Crystal record: TaNbSb2O10 (Pm)

This crystal was modelled from TaNbV2O10 (Pm; itself made from Ta2O5 by substitution) by replacing V by Sb.

PBE: plane-wave DFT (VASP), gave the structure
PET-OMAD-S: machine-learned potential, relaxed for itself
r2SCAN: meta-GGA DFT (VASP), at the PBE geometry

Computing times, on virtual CPUs of a shared server
Method | k-points | One run
PBE (VASP) | 9×9×3 | 4.7 min on 2 CPUs
r2SCAN (VASP) | 9×9×3 | 4.6 min on 6 CPUs
PET-OMAD-S | n/a | under 1 s on 1 CPU
One run is the wall time to compute the 14-atom cell from scratch, at fixed geometry with those k-points, plus any analysis of its bands, orbitals and charges, which differs between methods.

The density of states is a broadened average over interpolated bands, and can be 20% or more from the value at the Fermi level itself. The orbitals' densities at the program's own Fermi level add up to more than the PBE density of states. Two such values in three are over 10% too low, and some by half.

The crystal is monoclinic (Pm). Its primitive cell in extended XYZ format, in Å:
14
Lattice="0 3.8785 -0.0029 -3.9209 0 0 0 0.0383 13.0251" pbc="T T T"
O -1.96 3.899 10.562
O 0 3.897 8.973
O 0 0.013 4.11
O -1.96 3.879 2.394
O 0 1.918 1.99
O -1.96 1.974 4.526
O -1.96 1.958 8.399
O -1.96 3.894 6.489
O 0 3.863 0.017
O 0 1.96 11.099
Sb 0 3.899 11.114
Sb -1.96 3.897 8.43
Nb -1.96 0.166 4.606
Ta 0 3.819 1.926

Property | Method and value
Band gap (eV) | PBE gives 0.00, r2SCAN gives 0.20
Formation energy (eV/atom) | PBE gives −1.983
Volume per atom (Å³) | PBE gives 14.15, PET-OMAD-S gives 13.84
Density of states within 0.4 eV of E_F (states/eV per atom) | PBE gives 0.05

It has no band gap in PBE, and the states at the Fermi level are mainly O p and Sb s.

At 0 K, PET-OMAD-S finds it unstable, with imaginary vibration at the zone centre (down to 75i cm⁻¹).